Relaxed structures: TaWCr4

One point defect at a time was put into TaWCr4: Cr vacancy; Ta vacancy. The perfect cell has 24 atoms. Its lattice was held, and the atoms relaxed.

TaWCr4 (F-43m), relaxed in r2SCAN (our DFT code):
{"group": "F-43m", "cell": {"a": 6.829}, "sites": [["Cr", "16e", 0.1248, 0.1248, 0.3752], ["Ta", "4a", 0, 0, 0], ["W", "4d", 0.25, 0.25, 0.75]]}

TaWCr4 (F-43m), relaxed in PBEsol (our DFT code):
{"group": "F-43m", "cell": {"a": 6.795}, "sites": [["Cr", "16e", 0.1249, 0.1249, 0.3751], ["Ta", "4a", 0, 0, 0], ["W", "4d", 0.25, 0.25, 0.75]]}

TaWCr4 (F-43m), relaxed in SCAN+rVV10 (VASP):
{"group": "F-43m", "cell": {"a": 6.777}, "sites": [["Cr", "16e", 0.1248, 0.1248, 0.3752], ["Ta", "4a", 0, 0, 0], ["W", "4d", 0.25, 0.25, 0.75]]}

TaWCr4 (F-43m), relaxed in r2SCAN+rVV10 (our DFT code):
{"group": "F-43m", "cell": {"a": 6.813}, "sites": [["Cr", "16e", 0.1248, 0.1248, 0.3752], ["Ta", "4a", 0, 0, 0], ["W", "4d", 0.25, 0.25, 0.75]]}

A neutral Cr vacancy in TaWCr4 (F-43m), 24-atom cell, relaxed in r2SCAN (our DFT code):
{"group": "R3m", "cell": {"a": 9.657, "c": 11.828}, "sites": [["Cr", "9b", 0.0812, 0.1625, 0.7848], ["Cr", "9b", 0.1615, 0.0808, 0.4659], ["Cr", "9b", 0.167, 0.3341, 0.9583], ["Cr", "18c", 0.0835, 0.4168, 0.7918], ["Ta", "3a", 0, 0, 0.9973], ["Ta", "9b", 0.0003, 0.5002, 0.0006], ["W", "3a", 0, 0, 0.2525], ["W", "9b", 0.1678, 0.3355, 0.5819]]}

A neutral Cr vacancy in TaWCr4 (F-43m), 24-atom cell, relaxed in PBEsol (our DFT code):
{"group": "R3m", "cell": {"a": 9.609, "c": 11.769}, "sites": [["Cr", "9b", 0.0812, 0.1624, 0.7849], ["Cr", "9b", 0.1615, 0.0808, 0.466], ["Cr", "9b", 0.167, 0.334, 0.9584], ["Cr", "18c", 0.0832, 0.4166, 0.7917], ["Ta", "3a", 0, 0, 0.998], ["Ta", "9b", 0.0008, 0.5004, 0.0005], ["W", "3a", 0, 0, 0.2521], ["W", "9b", 0.1681, 0.3362, 0.5818]]}

A neutral Cr vacancy in TaWCr4 (F-43m), 24-atom cell, relaxed in SCAN+rVV10 (VASP):
{"group": "R3m", "cell": {"a": 9.584, "c": 11.738}, "sites": [["Cr", "9b", 0.0808, 0.1616, 0.7835], ["Cr", "9b", 0.1608, 0.0804, 0.4669], ["Cr", "9b", 0.1671, 0.3341, 0.9583], ["Cr", "18c", 0.084, 0.4173, 0.7919], ["Ta", "3a", 0, 0, 0.996], ["Ta", "9b", 0.1669, 0.3339, 0.3341], ["W", "3a", 0, 0, 0.2543], ["W", "9b", 0.1673, 0.3346, 0.5817]]}

A neutral Cr vacancy in TaWCr4 (F-43m), 24-atom cell, relaxed in r2SCAN+rVV10 (our DFT code):
{"group": "R3m", "cell": {"a": 9.634, "c": 11.8}, "sites": [["Cr", "9b", 0.0812, 0.1625, 0.7846], ["Cr", "9b", 0.1615, 0.0808, 0.4661], ["Cr", "9b", 0.167, 0.3341, 0.9583], ["Cr", "18c", 0.0835, 0.4168, 0.7918], ["Ta", "3a", 0, 0, 0.9972], ["Ta", "9b", 0.0004, 0.5002, 0.0006], ["W", "3a", 0, 0, 0.2526], ["W", "9b", 0.1678, 0.3356, 0.5819]]}

A neutral Ta vacancy in TaWCr4 (F-43m), 24-atom cell, relaxed in r2SCAN (our DFT code):
{"group": "P-43m", "cell": {"a": 6.829}, "sites": [["Cr", "4e", 0.3742, 0.3742, 0.3742], ["Cr", "12i", 0.1212, 0.1212, 0.3701], ["Ta", "3c", 0, 0.5, 0.5], ["W", "4e", 0.2437, 0.2437, 0.7563]]}

A neutral Ta vacancy in TaWCr4 (F-43m), 24-atom cell, relaxed in PBEsol (our DFT code):
{"group": "P-43m", "cell": {"a": 6.795}, "sites": [["Cr", "4e", 0.3743, 0.3743, 0.3743], ["Cr", "12i", 0.1215, 0.1215, 0.3702], ["Ta", "3c", 0, 0.5, 0.5], ["W", "4e", 0.2442, 0.2442, 0.7558]]}

A neutral Ta vacancy in TaWCr4 (F-43m), 24-atom cell, relaxed in SCAN+rVV10 (VASP):
{"group": "P-43m", "cell": {"a": 6.777}, "sites": [["Cr", "4e", 0.3741, 0.3741, 0.3741], ["Cr", "12i", 0.1209, 0.1209, 0.3695], ["Ta", "3c", 0, 0.5, 0.5], ["W", "4e", 0.2424, 0.2424, 0.7576]]}

A neutral Ta vacancy in TaWCr4 (F-43m), 24-atom cell, relaxed in r2SCAN+rVV10 (our DFT code):
{"group": "P-43m", "cell": {"a": 6.813}, "sites": [["Cr", "4e", 0.3742, 0.3742, 0.3742], ["Cr", "12i", 0.1212, 0.1212, 0.37], ["Ta", "3c", 0, 0.5, 0.5], ["W", "4e", 0.2437, 0.2437, 0.7563]]}
